Relaxed structures: Sr4Al2Ge2BiAs

In Sr4Al2Ge2BiAs, every Al atom was replaced by Ga, In or Tl. Each began in the structure of Sr4Al2Ge2BiAs, and the atoms and the lattice relaxed within its symmetry.

Sr4Al2Ge2BiAs (Pm), relaxed in PBEsol (GPAW):
{"group": "Pm", "cell": {"a": 7.743, "b": 4.269, "c": 9.574, "beta": 105.48}, "sites": [["Al", "1a", 0.4857, 0, 0.278], ["Al", "1b", 0.4879, 0.5, 0.7147], ["As", "1a", 0.171, 0, 0.1718], ["Bi", "1b", 0.8389, 0.5, 0.8331], ["Ge", "1a", 0.3004, 0, 0.679], ["Ge", "1b", 0.6707, 0.5, 0.3033], ["Sr", "1a", 0.7732, 0, 0.0711], ["Sr", "1a", 0.8216, 0, 0.5741], ["Sr", "1b", 0.1862, 0.5, 0.4018], ["Sr", "1b", 0.2646, 0.5, 0.9731]]}

Sr4Ga2Ge2BiAs (Pm), held on the lattice of Sr4Al2Ge2BiAs, relaxed in PBEsol (GPAW):
{"group": "Pm", "cell": {"a": 7.743, "b": 4.269, "c": 9.573, "beta": 105.46}, "sites": [["As", "1a", 0.1674, 0, 0.1727], ["Bi", "1b", 0.8379, 0.5, 0.8291], ["Ga", "1a", 0.4866, 0, 0.2729], ["Ga", "1b", 0.4849, 0.5, 0.7216], ["Ge", "1a", 0.2984, 0, 0.6868], ["Ge", "1b", 0.6692, 0.5, 0.2984], ["Sr", "1a", 0.7721, 0, 0.0688], ["Sr", "1a", 0.8133, 0, 0.5677], ["Sr", "1b", 0.2054, 0.5, 0.4056], ["Sr", "1b", 0.2648, 0.5, 0.9764]]}
